Relaxed structures: AlN

Biaxial strain was applied to AlN in the (110) plane. Positive strain is tensile. The atoms and the rest of the lattice relaxed, so that the only stress is the imposed one.

AlN (Fm-3m), relaxed in SG4 (VASP):
{"group": "Fm-3m", "cell": {"a": 4.038}, "sites": [["Al", "4a", 0, 0, 0], ["N", "4b", 0, 0, 0.5]]}

AlN (Fm-3m), relaxed in LDA (GPAW):
{"group": "Fm-3m", "cell": {"a": 4.02}, "sites": [["Al", "4a", 0, 0, 0], ["N", "4b", 0, 0, 0.5]]}

AlN (Fm-3m), relaxed in r2SCAN+rVV10 (VASP):
{"group": "Fm-3m", "cell": {"a": 4.031}, "sites": [["Al", "4a", 0, 0, 0], ["N", "4b", 0, 0, 0.5]]}

AlN (Fm-3m), relaxed in PBEsol+D3 (SIESTA):
{"group": "Fm-3m", "cell": {"a": 4.041}, "sites": [["Al", "4a", 0, 0, 0], ["N", "4b", 0, 0, 0.5]]}

AlN (Fm-3m), -1% biaxial strain in the (110) plane, relaxed in r2SCAN (VASP):
{"group": "Immm", "cell": {"a": 2.824, "b": 2.86, "c": 3.994}, "sites": [["Al", "2a", 0, 0, 0], ["N", "2c", 0, 0, 0.5]]}

AlN (Fm-3m), -1% biaxial strain in the (110) plane, relaxed in PBEsol (VASP):
{"group": "Immm", "cell": {"a": 2.832, "b": 2.868, "c": 4.004}, "sites": [["Al", "2a", 0, 0, 0], ["N", "2c", 0, 0, 0.5]]}

AlN (Fm-3m), -1% biaxial strain in the (110) plane, relaxed in SG4 (VASP):
{"group": "Immm", "cell": {"a": 2.826, "b": 2.863, "c": 3.997}, "sites": [["Al", "2a", 0, 0, 0], ["N", "2c", 0, 0, 0.5]]}

AlN (Fm-3m), -1% biaxial strain in the (110) plane, relaxed in LDA (GPAW):
{"group": "Immm", "cell": {"a": 2.814, "b": 2.851, "c": 3.98}, "sites": [["Al", "2a", 0, 0, 0], ["N", "2c", 0, 0, 0.5]]}

AlN (Fm-3m), -1% biaxial strain in the (110) plane, relaxed in r2SCAN+rVV10 (VASP):
{"group": "Immm", "cell": {"a": 2.822, "b": 2.858, "c": 3.99}, "sites": [["Al", "2a", 0, 0, 0], ["N", "2c", 0, 0, 0.5]]}

AlN (Fm-3m), -1% biaxial strain in the (110) plane, relaxed in PBEsol+D3 (SIESTA):
{"group": "Immm", "cell": {"a": 2.829, "b": 2.864, "c": 4.0}, "sites": [["Al", "2a", 0, 0, 0], ["N", "2c", 0, 0, 0.5]]}

AlN (Fm-3m), -2% biaxial strain in the (110) plane, relaxed in r2SCAN (VASP):
{"group": "Immm", "cell": {"a": 2.795, "b": 2.868, "c": 3.953}, "sites": [["Al", "2a", 0, 0, 0], ["N", "2c", 0, 0, 0.5]]}

AlN (Fm-3m), -2% biaxial strain in the (110) plane, relaxed in PBEsol (VASP):
{"group": "Immm", "cell": {"a": 2.803, "b": 2.877, "c": 3.964}, "sites": [["Al", "2a", 0, 0, 0], ["N", "2c", 0, 0, 0.5]]}

AlN (Fm-3m), -2% biaxial strain in the (110) plane, relaxed in SG4 (VASP):
{"group": "Immm", "cell": {"a": 2.798, "b": 2.872, "c": 3.957}, "sites": [["Al", "2a", 0, 0, 0], ["N", "2c", 0, 0, 0.5]]}

AlN (Fm-3m), -2% biaxial strain in the (110) plane, relaxed in LDA (GPAW):
{"group": "Immm", "cell": {"a": 2.786, "b": 2.86, "c": 3.94}, "sites": [["Al", "2a", 0, 0, 0], ["N", "2c", 0, 0, 0.5]]}

AlN (Fm-3m), -2% biaxial strain in the (110) plane, relaxed in r2SCAN+rVV10 (VASP):
{"group": "Immm", "cell": {"a": 2.793, "b": 2.866, "c": 3.95}, "sites": [["Al", "2a", 0, 0, 0], ["N", "2c", 0, 0, 0.5]]}

AlN (Fm-3m), -2% biaxial strain in the (110) plane, relaxed in PBEsol+D3 (SIESTA):
{"group": "Immm", "cell": {"a": 2.8, "b": 2.872, "c": 3.96}, "sites": [["Al", "2a", 0, 0, 0], ["N", "2c", 0, 0, 0.5]]}

AlN (Fm-3m), -3% biaxial strain in the (110) plane, relaxed in r2SCAN (VASP):
{"group": "Immm", "cell": {"a": 2.767, "b": 2.878, "c": 3.913}, "sites": [["Al", "2a", 0, 0, 0], ["N", "2c", 0, 0, 0.5]]}

AlN (Fm-3m), -3% biaxial strain in the (110) plane, relaxed in PBEsol (VASP):
{"group": "Immm", "cell": {"a": 2.774, "b": 2.887, "c": 3.923}, "sites": [["Al", "2a", 0, 0, 0], ["N", "2c", 0, 0, 0.5]]}

AlN (Fm-3m), -3% biaxial strain in the (110) plane, relaxed in SG4 (VASP):
{"group": "Immm", "cell": {"a": 2.769, "b": 2.883, "c": 3.917}, "sites": [["Al", "2a", 0, 0, 0], ["N", "2c", 0, 0, 0.5]]}

AlN (Fm-3m), -3% biaxial strain in the (110) plane, relaxed in LDA (GPAW):
{"group": "Immm", "cell": {"a": 2.757, "b": 2.871, "c": 3.899}, "sites": [["Al", "2a", 0, 0, 0], ["N", "2c", 0, 0, 0.5]]}

AlN (Fm-3m), -3% biaxial strain in the (110) plane, relaxed in r2SCAN+rVV10 (VASP):
{"group": "Immm", "cell": {"a": 2.765, "b": 2.875, "c": 3.91}, "sites": [["Al", "2a", 0, 0, 0], ["N", "2c", 0, 0, 0.5]]}

AlN (Fm-3m), -3% biaxial strain in the (110) plane, relaxed in PBEsol+D3 (SIESTA):
{"group": "Immm", "cell": {"a": 2.771, "b": 2.881, "c": 3.919}, "sites": [["Al", "2a", 0, 0, 0], ["N", "2c", 0, 0, 0.5]]}

AlN (Fm-3m), -3% biaxial strain in the (110) plane, other dimensions held, relaxed in r2SCAN (VASP):
{"group": "Immm", "cell": {"a": 2.767, "b": 2.852, "c": 3.913}, "sites": [["Al", "2a", 0, 0, 0], ["N", "2c", 0, 0, 0.5]]}

AlN (Fm-3m), -3% biaxial strain in the (110) plane, other dimensions held, relaxed in PBEsol (VASP):
{"group": "Immm", "cell": {"a": 2.774, "b": 2.86, "c": 3.923}, "sites": [["Al", "2a", 0, 0, 0], ["N", "2c", 0, 0, 0.5]]}

AlN (Fm-3m), -3% biaxial strain in the (110) plane, other dimensions held, relaxed in SG4 (VASP):
{"group": "Immm", "cell": {"a": 2.769, "b": 2.855, "c": 3.917}, "sites": [["Al", "2a", 0, 0, 0], ["N", "2c", 0, 0, 0.5]]}

AlN (Fm-3m), -3% biaxial strain in the (110) plane, other dimensions held, relaxed in LDA (GPAW):
{"group": "Immm", "cell": {"a": 2.757, "b": 2.843, "c": 3.899}, "sites": [["Al", "2a", 0, 0, 0], ["N", "2c", 0, 0, 0.5]]}

AlN (Fm-3m), -3% biaxial strain in the (110) plane, other dimensions held, relaxed in r2SCAN+rVV10 (VASP):
{"group": "Immm", "cell": {"a": 2.765, "b": 2.85, "c": 3.91}, "sites": [["Al", "2a", 0, 0, 0], ["N", "2c", 0, 0, 0.5]]}

AlN (Fm-3m), -3% biaxial strain in the (110) plane, other dimensions held, relaxed in PBEsol+D3 (SIESTA):
{"group": "Immm", "cell": {"a": 2.771, "b": 2.857, "c": 3.919}, "sites": [["Al", "2a", 0, 0, 0], ["N", "2c", 0, 0, 0.5]]}
